Relaxed structures from a DFT study of Y on W's site in WS2 (P63/mmc)

They can include metastable forms and reference structures, such as a clean host or a free molecule. Learned potentials proposed many of the starting structures, and made any amorphous part.

A periodic cell (S36W17Y, charge -1), relaxed in r2SCAN+rVV10:
54
Lattice="9.5115 0 0 4.7557 8.2372 0 0 0 12.4942" pbc="T T T"
S 1.744 0.827 1.516
S 7.766 0.826 1.507
S 9.512 3.844 1.517
S 7.949 6.419 1.544
S 11.085 6.413 1.549
S 4.755 0.909 1.553
S 3.173 3.667 1.574
S 6.356 3.665 1.575
S 4.762 6.426 1.577
W 3.21 1.808 3.118
W 6.285 1.809 3.119
Y 9.495 1.818 3.115
W 4.759 4.581 3.118
W 7.928 4.642 3.119
W 11.093 4.623 3.119
W 6.402 7.289 3.117
W 9.508 7.318 3.119
W 12.63 7.284 3.118
S 1.741 0.827 4.718
S 7.771 0.826 4.727
S 4.756 0.908 4.686
S 3.175 3.667 4.663
S 6.355 3.665 4.661
S 9.512 3.839 4.718
S 4.764 6.425 4.659
S 7.947 6.418 4.693
S 11.087 6.411 4.689
S 3.17 1.829 7.809
S 6.34 1.829 7.809
S 9.511 1.829 7.809
S 4.755 4.575 7.81
S 7.925 4.575 7.81
S 11.096 4.575 7.809
S 6.341 7.322 7.811
S 9.512 7.322 7.81
S 12.68 7.322 7.809
W 1.591 0.92 9.37
W 4.761 0.921 9.369
W 7.931 0.92 9.37
W 3.175 3.665 9.369
W 6.346 3.665 9.37
W 9.517 3.666 9.368
W 4.76 6.412 9.369
W 7.931 6.411 9.369
W 11.102 6.411 9.369
S 3.17 1.83 10.93
S 6.34 1.829 10.93
S 9.51 1.831 10.929
S 4.754 4.576 10.929
S 7.926 4.576 10.928
S 11.096 4.577 10.929
S 6.34 7.322 10.929
S 9.512 7.322 10.928
S 12.68 7.322 10.929

A periodic cell (S36W17Y, charge -1, atomic moments summing to 1.6 μB), relaxed in r2SCAN+rVV10:
54
Lattice="9.5115 0 0 4.7557 8.2372 0 0 0 12.4942" pbc="T T T"
S 1.749 0.824 1.498
S 7.785 0.837 1.5
S 4.77 0.901 1.532
S 9.514 3.849 1.499
S 7.948 6.418 1.531
S 11.086 6.432 1.535
S 3.148 3.651 1.587
S 6.346 3.667 1.576
S 4.761 6.418 1.578
W 3.238 1.774 3.12
W 6.286 1.81 3.119
Y 9.513 1.828 3.119
W 4.743 4.572 3.119
W 7.909 4.645 3.12
W 11.077 4.663 3.119
W 6.402 7.27 3.119
W 9.509 7.323 3.119
W 12.633 7.29 3.119
S 1.749 0.823 4.74
S 7.786 0.836 4.739
S 4.771 0.9 4.707
S 3.148 3.651 4.652
S 6.346 3.666 4.662
S 9.514 3.847 4.74
S 4.762 6.418 4.661
S 7.948 6.418 4.708
S 11.087 6.431 4.704
S 3.17 1.829 7.809
S 6.34 1.83 7.809
S 9.511 1.83 7.807
S 4.754 4.575 7.808
S 7.924 4.575 7.809
S 11.096 4.575 7.808
S 6.339 7.321 7.81
S 9.51 7.322 7.81
S 12.681 7.322 7.808
W 1.59 0.92 9.368
W 4.76 0.921 9.369
W 7.932 0.92 9.368
W 3.175 3.665 9.368
W 6.344 3.665 9.368
W 9.516 3.665 9.368
W 4.759 6.41 9.368
W 7.93 6.411 9.368
W 11.102 6.411 9.367
S 3.169 1.83 10.928
S 6.341 1.83 10.928
S 9.51 1.83 10.928
S 4.754 4.575 10.928
S 7.925 4.575 10.926
S 11.096 4.576 10.927
S 6.339 7.321 10.927
S 9.511 7.321 10.926
S 12.681 7.322 10.927

A periodic cell (S36W17Y, charge +1, atomic moments summing to 1.7 μB), relaxed in r2SCAN+rVV10:
54
Lattice="9.5115 0 0 4.7557 8.2372 0 0 0 12.4942" pbc="T T T"
S 1.751 0.817 1.512
S 7.773 0.826 1.51
S 4.765 0.9 1.534
S 9.511 3.859 1.515
S 7.955 6.422 1.528
S 11.082 6.424 1.532
S 3.156 3.653 1.585
S 6.358 3.659 1.581
S 4.762 6.423 1.577
W 3.234 1.781 3.119
W 6.275 1.797 3.124
Y 9.507 1.827 3.119
W 4.753 4.575 3.119
W 7.916 4.664 3.122
W 11.086 4.658 3.119
W 6.409 7.269 3.116
W 9.511 7.323 3.119
W 12.62 7.281 3.114
S 1.753 0.819 4.725
S 7.771 0.829 4.728
S 4.761 0.899 4.707
S 3.154 3.657 4.654
S 6.357 3.662 4.661
S 9.509 3.858 4.725
S 4.76 6.425 4.658
S 7.951 6.428 4.711
S 11.085 6.427 4.705
S 3.171 1.827 7.814
S 6.339 1.827 7.814
S 9.511 1.828 7.812
S 4.755 4.573 7.814
S 7.926 4.574 7.813
S 11.095 4.573 7.811
S 6.34 7.32 7.814
S 9.51 7.322 7.815
S 12.681 7.321 7.812
W 1.591 0.92 9.369
W 4.761 0.921 9.37
W 7.932 0.921 9.368
W 3.175 3.666 9.368
W 6.347 3.666 9.368
W 9.517 3.666 9.367
W 4.761 6.413 9.368
W 7.931 6.411 9.368
W 11.103 6.411 9.366
S 3.167 1.83 10.925
S 6.341 1.83 10.924
S 9.509 1.831 10.924
S 4.753 4.577 10.922
S 7.925 4.576 10.922
S 11.094 4.577 10.922
S 6.339 7.323 10.924
S 9.511 7.321 10.922
S 12.678 7.322 10.922

A periodic cell (S36W17Y, atomic moments summing to 0.8 μB), relaxed in r2SCAN+rVV10:
54
Lattice="9.5115 0 0 4.7557 8.2372 0 0 0 12.4942" pbc="T T T"
S 1.76 0.816 1.513
S 7.792 0.83 1.509
S 4.776 0.908 1.546
S 9.523 3.832 1.516
S 7.97 6.408 1.528
S 11.092 6.418 1.537
S 3.171 3.656 1.579
S 6.354 3.667 1.573
S 4.774 6.436 1.582
W 3.244 1.796 3.122
W 6.3 1.815 3.12
Y 9.521 1.811 3.133
W 4.755 4.584 3.119
W 7.927 4.635 3.12
W 11.086 4.649 3.12
W 6.445 7.263 3.118
W 9.52 7.317 3.119
W 12.623 7.289 3.119
S 1.767 0.811 4.734
S 7.783 0.825 4.739
S 4.776 0.906 4.693
S 3.171 3.657 4.66
S 6.353 3.669 4.666
S 9.524 3.841 4.731
S 4.774 6.436 4.656
S 7.97 6.409 4.71
S 11.093 6.419 4.7
S 3.171 1.83 7.809
S 6.34 1.83 7.809
S 9.511 1.829 7.807
S 4.754 4.575 7.808
S 7.925 4.575 7.809
S 11.097 4.576 7.808
S 6.341 7.322 7.81
S 9.512 7.323 7.809
S 12.681 7.322 7.808
W 1.589 0.92 9.368
W 4.76 0.92 9.369
W 7.93 0.92 9.368
W 3.174 3.666 9.368
W 6.344 3.666 9.368
W 9.516 3.665 9.366
W 4.759 6.411 9.367
W 7.931 6.411 9.368
W 11.101 6.411 9.367
S 3.169 1.832 10.928
S 6.34 1.831 10.927
S 9.51 1.831 10.928
S 4.754 4.577 10.927
S 7.926 4.577 10.925
S 11.095 4.578 10.926
S 6.34 7.322 10.926
S 9.512 7.323 10.927
S 12.68 7.323 10.926

A periodic cell (S36W17Y, atomic moments summing to 2.5 μB), relaxed in r2SCAN+rVV10:
54
Lattice="9.5115 0 0 4.7557 8.2372 0 0 0 12.4942" pbc="T T T"
S 1.745 0.826 1.498
S 7.777 0.831 1.499
S 4.764 0.899 1.528
S 9.513 3.849 1.499
S 7.952 6.422 1.534
S 11.081 6.425 1.528
S 3.161 3.656 1.584
S 6.356 3.659 1.581
S 4.76 6.424 1.578
W 3.236 1.785 3.12
W 6.271 1.795 3.123
Y 9.509 1.828 3.118
W 4.755 4.576 3.119
W 7.921 4.652 3.121
W 11.09 4.655 3.118
W 6.404 7.279 3.117
W 9.514 7.326 3.119
W 12.616 7.279 3.115
S 1.746 0.826 4.739
S 7.777 0.832 4.739
S 4.761 0.898 4.713
S 3.159 3.659 4.654
S 6.356 3.66 4.66
S 9.512 3.847 4.739
S 4.759 6.424 4.658
S 7.95 6.425 4.704
S 11.083 6.426 4.709
S 3.171 1.829 7.812
S 6.339 1.828 7.812
S 9.511 1.829 7.809
S 4.755 4.574 7.81
S 7.925 4.575 7.811
S 11.095 4.574 7.81
S 6.34 7.321 7.812
S 9.509 7.322 7.813
S 12.682 7.322 7.81
W 1.59 0.92 9.369
W 4.761 0.921 9.37
W 7.932 0.921 9.368
W 3.176 3.666 9.368
W 6.345 3.665 9.368
W 9.517 3.666 9.368
W 4.76 6.411 9.368
W 7.93 6.411 9.368
W 11.102 6.411 9.367
S 3.168 1.83 10.927
S 6.341 1.83 10.927
S 9.51 1.831 10.927
S 4.754 4.577 10.926
S 7.924 4.575 10.925
S 11.096 4.577 10.925
S 6.339 7.322 10.926
S 9.51 7.32 10.924
S 12.68 7.322 10.925

A periodic cell (S36W17Y, charge -3), relaxed in r2SCAN+rVV10:
54
Lattice="9.5115 0 0 4.7557 8.2372 0 0 0 12.4942" pbc="T T T"
S 1.73 0.843 1.487
S 7.785 0.838 1.481
S 4.761 0.908 1.534
S 9.518 3.825 1.486
S 11.09 6.42 1.539
S 3.17 3.663 1.578
S 6.35 3.665 1.574
S 4.762 6.418 1.578
S 7.94 6.418 1.556
W 3.219 1.8 3.119
W 6.284 1.808 3.118
Y 9.5 1.821 3.118
W 4.756 4.578 3.119
W 7.928 4.621 3.117
W 11.091 4.63 3.118
W 6.381 7.3 3.12
W 9.514 7.326 3.119
W 12.635 7.286 3.12
S 4.762 0.908 4.704
S 3.17 3.663 4.66
S 6.351 3.666 4.659
S 9.518 3.822 4.749
S 4.762 6.417 4.662
S 7.941 6.416 4.681
S 11.091 6.418 4.699
S 1.729 0.842 4.752
S 7.787 0.838 4.756
S 3.171 1.83 7.805
S 6.34 1.829 7.805
S 9.511 1.831 7.804
S 4.755 4.577 7.802
S 7.924 4.575 7.806
S 11.096 4.576 7.805
S 6.338 7.322 7.806
S 9.51 7.322 7.806
S 12.681 7.325 7.803
W 1.59 0.92 9.368
W 4.761 0.92 9.369
W 7.931 0.92 9.369
W 3.177 3.666 9.368
W 6.343 3.663 9.368
W 9.517 3.666 9.369
W 4.758 6.409 9.369
W 7.929 6.411 9.369
W 11.102 6.411 9.368
S 3.17 1.829 10.933
S 6.342 1.828 10.934
S 9.511 1.83 10.933
S 4.756 4.575 10.935
S 7.924 4.574 10.93
S 11.097 4.576 10.931
S 6.339 7.321 10.931
S 9.511 7.32 10.931
S 12.682 7.322 10.932

A periodic cell (S36W17Y, charge -2, atomic moments summing to 0.8 μB), relaxed in r2SCAN+rVV10:
54
Lattice="9.5115 0 0 4.7557 8.2372 0 0 0 12.4942" pbc="T T T"
S 1.736 0.835 1.501
S 7.775 0.831 1.495
S 4.757 0.909 1.544
S 9.514 3.834 1.503
S 7.945 6.419 1.549
S 11.087 6.415 1.544
S 3.173 3.666 1.576
S 6.354 3.665 1.576
S 4.763 6.422 1.577
W 3.213 1.806 3.119
W 6.285 1.809 3.119
Y 9.498 1.819 3.117
W 4.758 4.58 3.119
W 7.928 4.633 3.119
W 11.094 4.625 3.119
W 6.392 7.293 3.119
W 9.51 7.322 3.119
W 12.632 7.284 3.119
S 1.736 0.834 4.735
S 7.776 0.83 4.741
S 4.757 0.908 4.695
S 3.173 3.665 4.662
S 6.354 3.665 4.661
S 9.515 3.831 4.734
S 4.763 6.422 4.661
S 7.945 6.419 4.689
S 11.088 6.414 4.694
S 3.17 1.83 7.807
S 6.34 1.83 7.807
S 9.511 1.83 7.806
S 4.755 4.576 7.806
S 7.925 4.575 7.808
S 11.096 4.576 7.806
S 6.34 7.322 7.808
S 9.511 7.322 7.808
S 12.681 7.323 7.806
W 1.59 0.92 9.369
W 4.76 0.921 9.369
W 7.931 0.92 9.369
W 3.176 3.665 9.369
W 6.345 3.665 9.369
W 9.516 3.666 9.369
W 4.76 6.41 9.368
W 7.93 6.411 9.369
W 11.102 6.411 9.368
S 3.17 1.83 10.931
S 6.341 1.829 10.931
S 9.511 1.83 10.931
S 4.755 4.575 10.931
S 7.925 4.575 10.929
S 11.096 4.576 10.93
S 6.34 7.321 10.93
S 9.511 7.321 10.929
S 12.681 7.322 10.93

A periodic cell (S76W37Y, charge -1), relaxed in r2SCAN+rVV10:
114
Lattice="-11.0967 -8.2372 0 -12.6819 5.4914 0 -6.341 0 -12.4942" pbc="T T T"
S -15.66 -7.427 -10.968
S -17.437 -4.351 -10.965
S -8.117 0.805 -10.966
S -23.741 -4.585 -10.939
S -20.58 -4.585 -10.913
S -14.287 -4.59 -10.913
S -25.281 -1.858 -10.938
S -12.708 -1.853 -10.939
S -9.578 -1.883 -10.94
S -22.163 -1.832 -10.936
S -19.037 -1.739 -10.939
S -15.841 -1.749 -10.94
S -23.796 0.894 -10.936
S -20.619 0.947 -10.937
S -14.265 0.917 -10.945
S -11.17 0.886 -10.938
S -17.443 0.954 -10.938
S -15.787 3.616 -10.937
S -19.023 3.69 -10.914
W -14.169 -6.452 -9.372
Y -17.431 -6.406 -9.375
W -25.312 -3.683 -9.372
W -22.16 -3.668 -9.372
W -12.701 -3.68 -9.372
W -15.843 -3.553 -9.372
W -19.026 -3.546 -9.372
W -8.016 -0.974 -9.373
W -23.739 -0.929 -9.372
W -20.613 -0.87 -9.372
W -17.438 -0.858 -9.372
W -14.261 -0.89 -9.372
W -11.142 -0.944 -9.372
W -22.227 1.81 -9.372
W -15.831 1.817 -9.373
W -12.703 1.827 -9.372
W -9.604 1.784 -9.373
W -19.028 1.864 -9.373
W -17.35 4.522 -9.373
S -15.661 -7.427 -7.778
S -20.58 -4.586 -7.832
S -14.286 -4.59 -7.832
S -11.113 -4.597 -7.808
S -17.436 -4.353 -7.781
S -25.282 -1.858 -7.807
S -12.707 -1.852 -7.805
S -9.577 -1.882 -7.805
S -22.163 -1.833 -7.808
S -19.037 -1.74 -7.806
S -15.841 -1.749 -7.805
S -8.115 0.806 -7.781
S -20.618 0.947 -7.808
S -14.265 0.917 -7.799
S -11.169 0.887 -7.807
S -17.443 0.954 -7.807
S -15.788 3.617 -7.808
S -19.023 3.691 -7.833
S -12.645 3.653 -7.806
S -17.437 -6.406 -4.692
S -14.264 -6.407 -4.686
S -11.096 -6.406 -4.681
S -22.192 -3.659 -4.684
S -19.023 -3.659 -4.687
S -15.85 -3.66 -4.687
S -12.681 -3.662 -4.684
S -9.512 -3.662 -4.683
S -20.609 -0.914 -4.684
S -17.437 -0.916 -4.687
S -14.266 -0.915 -4.685
S -11.096 -0.915 -4.685
S -7.926 -0.917 -4.688
S -4.754 -0.917 -4.688
S -19.023 1.832 -4.687
S -15.852 1.831 -4.686
S -12.682 1.832 -4.684
S -9.513 1.832 -4.688
S -14.267 4.578 -4.684
W -12.682 -7.322 -3.12
W -20.608 -4.575 -3.125
W -17.437 -4.575 -3.128
W -14.267 -4.576 -3.124
W -11.097 -4.576 -3.119
W -7.925 -4.575 -3.124
W -22.193 -1.83 -3.12
W -19.022 -1.83 -3.125
W -15.852 -1.831 -3.125
W -12.682 -1.83 -3.124
W -9.511 -1.83 -3.124
W -6.34 -1.83 -3.125
W -17.438 0.915 -3.126
W -14.267 0.915 -3.124
W -11.097 0.916 -3.123
W -7.926 0.916 -3.129
W -4.755 0.915 -3.128
W -15.852 3.661 -3.124
W -12.682 3.662 -3.123
S -14.27 -6.407 -1.562
S -11.096 -6.407 -1.557
S -22.192 -3.662 -1.561
S -19.022 -3.661 -1.564
S -15.852 -3.662 -1.564
S -12.683 -3.66 -1.56
S -9.509 -3.659 -1.561
S -6.34 -3.661 -1.563
S -20.605 -0.914 -1.561
S -17.436 -0.915 -1.564
S -14.267 -0.915 -1.563
S -11.096 -0.915 -1.562
S -7.925 -0.913 -1.566
S -4.755 -0.914 -1.564
S -15.853 1.83 -1.564
S -12.682 1.832 -1.562
S -9.51 1.831 -1.565
S -6.341 1.831 -1.568
S -14.268 4.575 -1.561

A periodic cell (S76W37Y, atomic moments summing to 0.8 μB), relaxed in r2SCAN+rVV10:
114
Lattice="-11.0967 -8.2372 0 -12.6819 5.4914 0 -6.341 0 -12.4942" pbc="T T T"
S -15.644 -7.436 -10.966
S -17.432 -4.362 -10.964
S -8.106 0.807 -10.963
S -23.736 -4.587 -10.938
S -20.582 -4.582 -10.916
S -14.291 -4.599 -10.906
S -25.267 -1.865 -10.943
S -12.704 -1.856 -10.941
S -9.58 -1.886 -10.943
S -22.155 -1.831 -10.937
S -19.031 -1.748 -10.937
S -15.839 -1.747 -10.943
S -23.793 0.896 -10.937
S -20.611 0.947 -10.94
S -14.261 0.914 -10.944
S -11.16 0.887 -10.939
S -17.444 0.954 -10.939
S -15.774 3.609 -10.948
S -19.016 3.702 -10.905
W -14.139 -6.467 -9.37
Y -17.42 -6.411 -9.366
W -25.309 -3.687 -9.371
W -22.157 -3.665 -9.371
W -12.701 -3.681 -9.371
W -19.03 -3.559 -9.37
W -15.855 -3.542 -9.37
W -8.035 -0.97 -9.371
W -23.732 -0.929 -9.372
W -20.605 -0.868 -9.372
W -17.433 -0.857 -9.371
W -14.256 -0.896 -9.372
W -11.141 -0.945 -9.371
W -22.217 1.806 -9.372
W -15.831 1.817 -9.371
W -12.697 1.823 -9.371
W -9.599 1.797 -9.371
W -19.029 1.862 -9.372
W -17.317 4.505 -9.37
S -15.641 -7.438 -7.771
S -20.583 -4.582 -7.825
S -14.29 -4.598 -7.835
S -11.11 -4.596 -7.807
S -17.432 -4.358 -7.773
S -25.266 -1.865 -7.799
S -12.704 -1.856 -7.802
S -9.58 -1.886 -7.8
S -22.155 -1.83 -7.806
S -19.031 -1.747 -7.806
S -15.839 -1.746 -7.799
S -8.109 0.804 -7.775
S -20.612 0.946 -7.803
S -14.261 0.913 -7.8
S -11.161 0.887 -7.804
S -17.444 0.953 -7.804
S -15.773 3.608 -7.794
S -12.64 3.65 -7.805
S -19.017 3.701 -7.837
S -17.436 -6.406 -4.691
S -14.263 -6.406 -4.684
S -11.096 -6.406 -4.678
S -22.193 -3.659 -4.683
S -19.023 -3.659 -4.687
S -15.85 -3.66 -4.686
S -12.681 -3.662 -4.683
S -9.513 -3.662 -4.682
S -20.609 -0.914 -4.683
S -17.437 -0.915 -4.685
S -14.266 -0.915 -4.684
S -11.096 -0.915 -4.684
S -7.927 -0.917 -4.687
S -4.754 -0.917 -4.686
S -19.024 1.831 -4.684
S -15.852 1.83 -4.683
S -12.682 1.832 -4.683
S -9.513 1.831 -4.687
S -14.266 4.578 -4.682
W -12.682 -7.322 -3.119
W -20.607 -4.576 -3.125
W -17.437 -4.575 -3.128
W -14.266 -4.576 -3.123
W -11.096 -4.576 -3.119
W -7.926 -4.576 -3.122
W -22.192 -1.83 -3.119
W -19.023 -1.83 -3.124
W -15.852 -1.83 -3.124
W -12.681 -1.83 -3.123
W -9.511 -1.83 -3.123
W -6.34 -1.83 -3.124
W -17.438 0.915 -3.124
W -14.267 0.916 -3.123
W -11.096 0.916 -3.124
W -7.926 0.915 -3.129
W -4.754 0.915 -3.127
W -15.852 3.661 -3.123
W -12.681 3.662 -3.122
S -14.27 -6.406 -1.562
S -11.096 -6.407 -1.556
S -22.191 -3.662 -1.561
S -19.021 -3.661 -1.565
S -15.853 -3.661 -1.564
S -12.683 -3.659 -1.56
S -9.51 -3.659 -1.56
S -6.341 -3.661 -1.563
S -20.605 -0.915 -1.561
S -17.437 -0.915 -1.564
S -14.267 -0.915 -1.563
S -11.096 -0.915 -1.562
S -7.925 -0.913 -1.565
S -4.755 -0.913 -1.564
S -15.853 1.83 -1.563
S -12.681 1.832 -1.562
S -9.509 1.83 -1.565
S -6.341 1.831 -1.569
S -14.267 4.575 -1.561

A periodic cell (S76W37Y, charge -3), relaxed in r2SCAN+rVV10:
114
Lattice="-11.0967 -8.2372 0 -12.6819 5.4914 0 -6.341 0 -12.4942" pbc="T T T"
S -15.688 -7.414 -11
S -17.437 -4.383 -11.002
S -8.091 0.82 -11.001
S -23.754 -4.584 -10.936
S -20.591 -4.581 -10.915
S -14.282 -4.586 -10.914
S -25.308 -1.851 -10.94
S -9.559 -1.866 -10.941
S -22.171 -1.832 -10.935
S -19.032 -1.77 -10.94
S -15.845 -1.774 -10.942
S -12.701 -1.845 -10.936
S -23.792 0.899 -10.934
S -20.616 0.938 -10.935
S -17.44 0.942 -10.934
S -14.266 0.917 -10.941
S -11.146 0.895 -10.94
S -15.807 3.631 -10.941
S -19.025 3.681 -10.914
Y -17.439 -6.404 -9.372
W -14.189 -6.435 -9.372
W -25.33 -3.677 -9.372
W -22.174 -3.664 -9.372
W -12.695 -3.673 -9.372
W -19.035 -3.578 -9.372
W -15.839 -3.577 -9.372
W -7.993 -0.968 -9.372
W -23.752 -0.931 -9.372
W -20.606 -0.881 -9.372
W -17.437 -0.877 -9.372
W -14.269 -0.896 -9.372
W -11.128 -0.934 -9.372
W -22.221 1.819 -9.372
W -15.834 1.827 -9.372
W -12.695 1.821 -9.372
W -9.587 1.803 -9.372
W -19.027 1.851 -9.372
W -17.373 4.527 -9.372
S -20.591 -4.581 -7.829
S -14.282 -4.585 -7.83
S -11.11 -4.592 -7.81
S -25.307 -1.85 -7.804
S -9.558 -1.866 -7.803
S -22.17 -1.831 -7.81
S -19.031 -1.77 -7.805
S -15.845 -1.774 -7.802
S -12.701 -1.845 -7.808
S -20.616 0.938 -7.809
S -17.44 0.942 -7.81
S -14.266 0.917 -7.803
S -11.145 0.895 -7.803
S -15.807 3.631 -7.803
S -19.024 3.681 -7.83
S -12.657 3.654 -7.808
S -15.688 -7.414 -7.744
S -17.436 -4.383 -7.743
S -8.09 0.82 -7.743
S -17.437 -6.406 -4.695
S -14.264 -6.406 -4.687
S -11.096 -6.406 -4.681
S -22.193 -3.659 -4.685
S -19.026 -3.66 -4.688
S -15.85 -3.66 -4.689
S -12.68 -3.661 -4.685
S -9.513 -3.662 -4.684
S -20.61 -0.916 -4.684
S -17.438 -0.915 -4.686
S -14.266 -0.915 -4.685
S -11.096 -0.916 -4.687
S -7.925 -0.918 -4.688
S -4.755 -0.916 -4.688
S -19.023 1.831 -4.687
S -15.852 1.831 -4.685
S -12.682 1.832 -4.686
S -9.512 1.833 -4.689
S -14.267 4.579 -4.685
W -12.682 -7.321 -3.119
W -20.609 -4.575 -3.122
W -17.437 -4.575 -3.13
W -14.267 -4.576 -3.124
W -11.097 -4.576 -3.119
W -7.926 -4.576 -3.124
W -22.193 -1.83 -3.118
W -19.023 -1.83 -3.124
W -15.852 -1.831 -3.125
W -12.681 -1.831 -3.123
W -9.51 -1.831 -3.124
W -6.339 -1.83 -3.124
W -17.438 0.916 -3.124
W -14.266 0.916 -3.124
W -11.096 0.916 -3.126
W -7.925 0.915 -3.13
W -4.755 0.916 -3.128
W -15.852 3.662 -3.124
W -12.682 3.662 -3.124
S -14.269 -6.405 -1.561
S -11.097 -6.406 -1.554
S -22.194 -3.662 -1.559
S -19.021 -3.661 -1.563
S -15.853 -3.661 -1.563
S -12.684 -3.66 -1.56
S -9.509 -3.66 -1.56
S -6.34 -3.66 -1.561
S -20.606 -0.914 -1.559
S -17.436 -0.915 -1.563
S -14.267 -0.915 -1.563
S -11.095 -0.914 -1.562
S -7.925 -0.913 -1.564
S -4.754 -0.913 -1.562
S -15.851 1.831 -1.562
S -12.68 1.831 -1.561
S -9.509 1.829 -1.565
S -6.341 1.831 -1.568
S -14.266 4.575 -1.56

A periodic cell (S76W37Y, charge -2, atomic moments summing to 0.8 μB), relaxed in r2SCAN+rVV10:
114
Lattice="-11.0967 -8.2372 0 -12.6819 5.4914 0 -6.341 0 -12.4942" pbc="T T T"
S -15.672 -7.421 -10.983
S -17.437 -4.366 -10.981
S -8.104 0.813 -10.982
S -23.747 -4.584 -10.936
S -20.585 -4.583 -10.913
S -14.283 -4.587 -10.914
S -25.294 -1.854 -10.938
S -9.567 -1.874 -10.94
S -22.166 -1.832 -10.935
S -19.034 -1.754 -10.939
S -15.842 -1.762 -10.94
S -12.703 -1.848 -10.937
S -23.793 0.897 -10.935
S -20.617 0.943 -10.935
S -17.441 0.948 -10.936
S -14.265 0.917 -10.943
S -11.158 0.891 -10.939
S -15.797 3.624 -10.938
S -19.023 3.685 -10.914
Y -17.433 -6.406 -9.372
W -14.179 -6.443 -9.372
W -25.32 -3.679 -9.372
W -22.167 -3.665 -9.372
W -12.697 -3.676 -9.372
W -19.029 -3.561 -9.371
W -15.84 -3.565 -9.372
W -8.003 -0.971 -9.372
W -23.745 -0.93 -9.372
W -20.609 -0.875 -9.372
W -17.437 -0.868 -9.372
W -14.264 -0.892 -9.372
W -11.134 -0.939 -9.371
W -22.223 1.815 -9.371
W -15.832 1.822 -9.372
W -12.699 1.824 -9.371
W -9.594 1.793 -9.372
W -19.027 1.857 -9.372
W -17.361 4.525 -9.372
S -15.672 -7.421 -7.761
S -20.584 -4.583 -7.83
S -14.283 -4.587 -7.83
S -11.111 -4.594 -7.808
S -17.436 -4.366 -7.762
S -25.294 -1.854 -7.805
S -9.567 -1.873 -7.803
S -22.166 -1.831 -7.808
S -19.033 -1.754 -7.805
S -15.842 -1.762 -7.803
S -12.703 -1.848 -7.806
S -8.104 0.813 -7.762
S -20.616 0.943 -7.808
S -17.441 0.948 -7.808
S -14.265 0.918 -7.8
S -11.157 0.891 -7.804
S -15.797 3.624 -7.805
S -19.022 3.685 -7.83
S -12.651 3.654 -7.807
S -17.437 -6.406 -4.693
S -14.264 -6.406 -4.686
S -11.096 -6.406 -4.68
S -22.193 -3.659 -4.684
S -19.025 -3.66 -4.687
S -15.85 -3.66 -4.688
S -12.681 -3.662 -4.684
S -9.513 -3.662 -4.684
S -20.609 -0.915 -4.684
S -17.438 -0.915 -4.686
S -14.266 -0.915 -4.685
S -11.096 -0.915 -4.686
S -7.926 -0.917 -4.688
S -4.755 -0.917 -4.687
S -19.023 1.831 -4.686
S -15.852 1.831 -4.685
S -12.682 1.832 -4.685
S -9.513 1.833 -4.688
S -14.267 4.578 -4.684
W -12.682 -7.321 -3.12
W -20.608 -4.575 -3.124
W -17.437 -4.575 -3.128
W -14.267 -4.576 -3.124
W -11.097 -4.576 -3.119
W -7.926 -4.576 -3.124
W -22.193 -1.83 -3.119
W -19.023 -1.83 -3.124
W -15.852 -1.831 -3.125
W -12.681 -1.83 -3.123
W -9.511 -1.83 -3.124
W -6.34 -1.83 -3.124
W -17.438 0.916 -3.125
W -14.267 0.916 -3.123
W -11.096 0.916 -3.124
W -7.926 0.916 -3.129
W -4.755 0.916 -3.128
W -15.852 3.662 -3.124
W -12.682 3.662 -3.123
S -14.269 -6.406 -1.562
S -11.096 -6.406 -1.555
S -22.193 -3.662 -1.56
S -19.021 -3.661 -1.563
S -15.853 -3.661 -1.563
S -12.683 -3.66 -1.56
S -9.509 -3.66 -1.56
S -6.34 -3.661 -1.562
S -20.606 -0.914 -1.56
S -17.436 -0.915 -1.563
S -14.267 -0.915 -1.562
S -11.096 -0.915 -1.562
S -7.925 -0.913 -1.565
S -4.755 -0.914 -1.563
S -15.852 1.831 -1.563
S -12.681 1.832 -1.561
S -9.51 1.83 -1.565
S -6.341 1.831 -1.568
S -14.267 4.575 -1.56

A periodic cell (S36W17Y, charge +1, net moment 2 μB), relaxed in HSE06:
54
Lattice="9.5115 0 0 4.7557 8.2372 0 0 0 12.4942" pbc="T T T"
S 1.753 0.816 1.523
S 7.769 0.824 1.523
S 4.762 0.898 1.543
S 9.51 3.861 1.525
S 7.955 6.423 1.536
S 11.08 6.423 1.541
S 3.155 3.652 1.597
S 6.358 3.656 1.595
S 4.759 6.424 1.591
W 3.239 1.777 3.12
W 6.269 1.788 3.124
Y 9.509 1.828 3.119
W 4.756 4.576 3.119
W 7.918 4.673 3.122
W 11.085 4.665 3.119
W 6.417 7.265 3.117
W 9.512 7.324 3.119
W 12.61 7.278 3.114
S 3.152 3.655 4.643
S 6.358 3.658 4.647
S 4.758 6.425 4.645
S 1.754 0.817 4.715
S 7.768 0.826 4.716
S 4.759 0.897 4.698
S 9.508 3.861 4.715
S 7.952 6.428 4.702
S 11.082 6.426 4.696
S 3.172 1.828 7.824
S 6.34 1.828 7.824
S 9.512 1.829 7.822
S 4.756 4.574 7.823
S 7.926 4.575 7.822
S 11.096 4.574 7.821
S 6.341 7.321 7.824
S 9.511 7.323 7.824
S 12.683 7.322 7.822
W 1.591 0.92 9.369
W 4.761 0.921 9.37
W 7.932 0.92 9.368
W 3.175 3.666 9.368
W 6.347 3.666 9.368
W 9.517 3.666 9.367
W 4.761 6.412 9.368
W 7.931 6.411 9.368
W 11.102 6.412 9.366
S 3.168 1.831 10.915
S 6.342 1.831 10.914
S 9.511 1.832 10.914
S 4.754 4.577 10.913
S 7.926 4.577 10.912
S 11.096 4.579 10.912
S 6.34 7.323 10.913
S 9.512 7.321 10.912
S 12.68 7.323 10.912
